Relaxed structures: Ga7P6As

In Ga7P6As, one P atom in 12 (site 4 of 6) was replaced by S, Ge or Te. All runs used one cell of 28 atoms, in which the atoms and the lattice relaxed.

S substituting for P (site 4 of 6) in Ga7P6As (Cm), 1 in 12, relaxed in r2SCAN:
28
Lattice="6.4123 1.9585 0.0191 -0.0002 7.8344 -0.0189 -1.123 3.8886 11.5328" pbc="T T T"
Ga -0.008 3.926 0.082
Ga 6.401 9.784 0.082
P 4.067 1.953 0.445
P 4.077 5.869 0.441
Ga 3.481 7.83 1.642
Ga 3.486 3.914 1.656
P 1.168 3.912 2.119
P 1.165 7.826 2.1
Ga 0.589 1.949 3.321
Ga 0.587 5.875 3.316
P 4.664 3.905 3.711
P 4.661 7.824 3.702
Ga 4.093 5.866 4.908
Ga 4.097 9.784 4.903
P 1.77 5.855 5.371
P 1.768 9.786 5.365
Ga 1.154 7.818 6.5
Ga 1.18 3.91 6.585
P 5.252 5.854 6.97
P 5.253 9.78 6.976
Ga 4.755 7.813 8.168
Ga 4.695 11.742 8.173
P 2.385 3.893 8.62
S 2.375 7.808 8.622
Ga 1.844 5.774 9.899
Ga 1.863 9.848 9.893
As -0.554 5.85 10.308
As -0.533 9.759 10.283

S substituting for P (site 4 of 6) in Ga7P6As (Cm), 1 in 12, relaxed in PBEsol (doubtful: it relaxed to a cell whose proportions differ from the given one's by over 8%):
28
Lattice="6.4094 1.9524 0.0142 0.0042 7.7959 -0.0303 -1.1239 3.8521 11.5263" pbc="T T T"
Ga -0.007 3.909 0.084
Ga 6.403 9.74 0.071
P 4.067 1.942 0.438
P 4.077 5.838 0.429
Ga 3.481 7.793 1.63
Ga 3.483 3.893 1.65
P 1.172 3.888 2.114
P 1.171 7.783 2.088
Ga 0.588 1.936 3.321
Ga 0.591 5.845 3.311
P 4.664 3.881 3.7
P 4.666 7.781 3.685
Ga 4.092 5.835 4.899
Ga 4.095 9.732 4.886
P 1.771 9.73 5.346
P 1.774 5.819 5.36
Ga 1.152 7.774 6.494
Ga 1.177 3.886 6.578
P 5.251 5.818 6.956
P 5.249 9.722 6.954
Ga 4.746 7.769 8.158
Ga 4.696 11.677 8.152
P 2.385 3.861 8.607
S 2.372 7.756 8.609
Ga 1.843 5.738 9.889
Ga 1.865 9.785 9.878
As -0.552 5.804 10.3
As -0.529 9.691 10.266

Ge substituting for P (site 4 of 6) in Ga7P6As (Cm), 1 in 12, relaxed in r2SCAN:
28
Lattice="6.4542 1.9267 -0.0075 -0.0039 7.7197 0.0011 -1.1897 3.8622 11.6764" pbc="T T T"
Ga 6.416 5.786 0.051
Ga 6.405 9.653 0.095
P 4.088 1.912 0.483
P 4.089 5.807 0.461
Ga 3.487 3.865 1.683
Ga 3.495 7.712 1.727
P 1.154 3.864 2.092
P 1.159 7.717 2.13
Ga 0.564 1.945 3.341
Ga 0.568 5.775 3.355
P 4.679 3.861 3.733
P 4.686 7.714 3.765
Ga 4.093 5.781 4.992
Ga 4.084 9.653 4.979
P 1.752 5.781 5.398
P 1.751 9.657 5.377
Ga 1.16 7.73 6.618
Ga 1.179 3.849 6.65
P 5.302 5.774 7.029
P 5.28 9.655 7.01
Ga 4.711 7.717 8.24
Ga 4.674 11.572 8.258
P 2.356 3.861 8.73
Ge 2.354 7.721 8.702
Ga 1.816 5.772 10.067
Ga 1.79 9.667 10.055
As -0.589 5.778 10.415
As -0.614 9.674 10.421

Ge substituting for P (site 4 of 6) in Ga7P6As (Cm), 1 in 12, relaxed in PBEsol (doubtful: it relaxed to a cell whose proportions differ from the given one's by over 8%):
28
Lattice="6.4401 1.9209 -0.0068 -0.0046 7.6989 0.0016 -1.1865 3.8527 11.6523" pbc="T T T"
Ga 6.401 5.769 0.051
Ga 6.389 9.627 0.102
P 4.078 1.907 0.487
P 4.08 5.793 0.462
Ga 3.478 3.856 1.679
Ga 3.487 7.69 1.729
P 1.15 3.854 2.087
P 1.157 7.696 2.13
Ga 0.562 1.942 3.334
Ga 0.566 5.758 3.35
P 4.668 3.851 3.724
P 4.677 7.692 3.761
Ga 4.083 5.764 4.983
Ga 4.073 9.628 4.968
P 1.748 5.765 5.388
P 1.747 9.632 5.365
Ga 1.177 3.838 6.638
Ga 1.155 7.71 6.602
P 5.292 5.757 7.013
P 5.268 9.629 6.994
Ga 4.701 7.694 8.22
Ga 4.661 11.54 8.24
P 2.35 3.852 8.712
Ge 2.347 7.701 8.685
Ga 1.818 5.755 10.049
Ga 1.79 9.644 10.035
As -0.585 5.761 10.389
As -0.612 9.652 10.397

Te substituting for P (site 4 of 6) in Ga7P6As (Cm), 1 in 12, relaxed in r2SCAN:
28
Lattice="6.468 1.9908 0.0193 0.0286 7.8691 0.0008 -1.1264 3.9314 11.6708" pbc="T T T"
Ga 6.463 5.94 0.096
Ga 6.446 9.85 0.136
P 4.099 1.958 0.539
P 4.13 5.934 0.51
Ga 3.513 3.957 1.702
Ga 3.535 7.872 1.755
P 1.177 3.945 2.111
P 1.193 7.867 2.145
Ga 0.58 1.985 3.315
Ga 0.607 5.893 3.342
P 4.708 3.957 3.756
P 4.735 7.88 3.792
Ga 4.146 5.912 4.986
Ga 4.149 9.86 4.961
P 1.798 5.875 5.397
P 1.815 9.875 5.361
Ga 1.116 7.889 6.384
Ga 1.226 3.928 6.642
P 5.357 5.884 7.035
P 5.324 9.89 7.025
Ga 5.038 7.883 8.219
Ga 4.774 11.832 8.282
P 2.415 3.943 8.726
Te 2.419 7.875 8.734
Ga 1.843 5.7 10.173
Ga 1.844 10.053 10.156
As -0.559 9.853 10.436
As -0.549 5.881 10.47

Te substituting for P (site 4 of 6) in Ga7P6As (Cm), 1 in 12, relaxed in PBEsol (doubtful: it relaxed to a cell whose proportions differ from the given one's by over 8%):
28
Lattice="6.4598 1.9703 0.0277 0.0059 7.8618 -0.0323 -1.1069 3.8818 11.6124" pbc="T T T"
Ga 6.445 5.916 0.091
Ga 6.415 9.819 0.118
P 4.092 1.935 0.545
P 4.115 5.908 0.496
Ga 3.502 3.936 1.689
Ga 3.513 7.845 1.729
P 1.17 3.926 2.092
P 1.175 7.844 2.113
Ga 0.583 1.972 3.3
Ga 0.596 5.874 3.309
P 4.704 3.921 3.736
P 4.72 7.84 3.758
Ga 4.132 9.821 4.912
Ga 4.139 5.877 4.953
P 1.802 9.846 5.305
P 1.795 5.843 5.356
Ga 1.111 7.862 6.333
Ga 1.228 3.903 6.609
P 5.353 5.833 6.994
P 5.31 9.835 6.97
Ga 5.031 7.832 8.171
Ga 4.763 11.779 8.217
P 2.429 3.89 8.679
Te 2.416 7.819 8.674
Ga 1.859 5.649 10.12
Ga 1.845 9.998 10.085
As -0.539 5.824 10.409
As -0.56 9.796 10.357
